Relaxed structures: Ba2SnTiO6

In Ba2SnTiO6, every Ti atom was replaced by Zr or Pb. Each began in the structure of Ba2SnTiO6, and the atoms and the lattice relaxed within its symmetry.

Ba2SnZrO6 (P4/mmm), relaxed in r2SCAN (VASP):
{"group": "P4/mmm", "cell": {"a": 4.182, "c": 8.301}, "sites": [["Ba", "2h", 0.5, 0.5, 0.2536], ["O", "2e", 0, 0.5, 0.5], ["O", "2f", 0, 0.5, 0], ["O", "2g", 0, 0, 0.2531], ["Sn", "1b", 0, 0, 0.5], ["Zr", "1a", 0, 0, 0]]}

Ba2SnPbO6 (Cmmm), held on the lattice of Ba2SnTiO6, relaxed in r2SCAN (VASP):
{"group": "Cmmm", "cell": {"a": 5.797, "b": 5.819, "c": 8.082}, "sites": [["Ba", "4k", 0, 0, 0.2539], ["O", "4e", 0.25, 0.25, 0], ["O", "4f", 0.25, 0.25, 0.5], ["O", "4l", 0, 0.5, 0.257], ["Pb", "2b", 0, 0.5, 0], ["Sn", "2c", 0, 0.5, 0.5]]}

Ba2SnPbO6 (Cmmm), held on the lattice of Ba2SnTiO6, relaxed in PBEsol (VASP):
{"group": "Cmmm", "cell": {"a": 5.769, "b": 5.792, "c": 8.043}, "sites": [["Ba", "4k", 0, 0, 0.2541], ["O", "4e", 0.25, 0.25, 0], ["O", "4f", 0.25, 0.25, 0.5], ["O", "4l", 0, 0.5, 0.2568], ["Pb", "2b", 0, 0.5, 0], ["Sn", "2c", 0, 0.5, 0.5]]}
